Computed properties of In3AlB2N6 (P31m)

This crystal was derived from InAlN2 (P3m1; itself made from AlN by substitution) by replacing 66.7% of the Al by Ga in an ordered pattern, then replacing Ga by B.

Method
Quantum ESPRESSO relaxed the cell in LDA, with GBRV 1.5 ultrasoft LDA pseudopotentials, cutoffs of 50 Ry for the orbitals and 400 Ry for the density, and Gaussian smearing of 0.02 eV. That geometry also served for the hybrid PBE0 (VASP). A copy was also relaxed with the machine-learned potential PET-OMat-S.

Computing times, on virtual CPUs of a shared server
Method | k-points | One run
LDA (Quantum ESPRESSO) | 6×6×5 | 1.8 min on 2 CPUs
r2SCAN (VASP) | 6×6×5 | not given
PBE0 (VASP) | 3×3×3 | not given
PET-OMat-S | n/a | under 1 s on 1 CPU
One run is the wall time to compute the 12-atom cell from scratch, at fixed geometry with those k-points, plus any analysis of its bands, orbitals and charges, which differs between methods.

A machine-learned potential finds that this structure, once disturbed, distorts and gains at least 168 meV per atom.

Structure
The crystal is trigonal (P31m). Its primitive cell in extended XYZ format, in Å:
12
Lattice="-4.6335 -2.6752 0 0 5.3503 0 0 0 -5.2254" pbc="T T T"
N 0 0 -1.045
N -3.089 0 -0.747
N -1.545 2.675 -1.045
N -3.089 3.351 -3.055
N -1.358 1 -3.055
N -0.187 3.675 -3.055
B 0 0 -2.521
B -1.545 2.675 -2.521
Al -3.089 0 -2.563
In -3.089 3.482 -5.17
In -1.471 0.934 -5.17
In -0.074 3.609 -5.17

Properties
Band gap (eV): LDA gives 0.92, PBE0 gives 2.79
Formation energy (eV/atom): LDA gives −0.401, PET-OMat-S gives −0.109
Volume per atom (Å³): LDA gives 10.80, PET-OMat-S gives 11.46
Harmonic-mean electron mass (m_e): LDA gives 0.185
Harmonic-mean hole mass (m_e): LDA gives 0.44

In LDA the gap is direct; the valence edge is mainly N p; the conduction edge is mainly In s, N s and N p.

Stability
At 0 K, PET-OMat-S finds it unstable, with imaginary vibration at the zone centre (down to 167i cm⁻¹).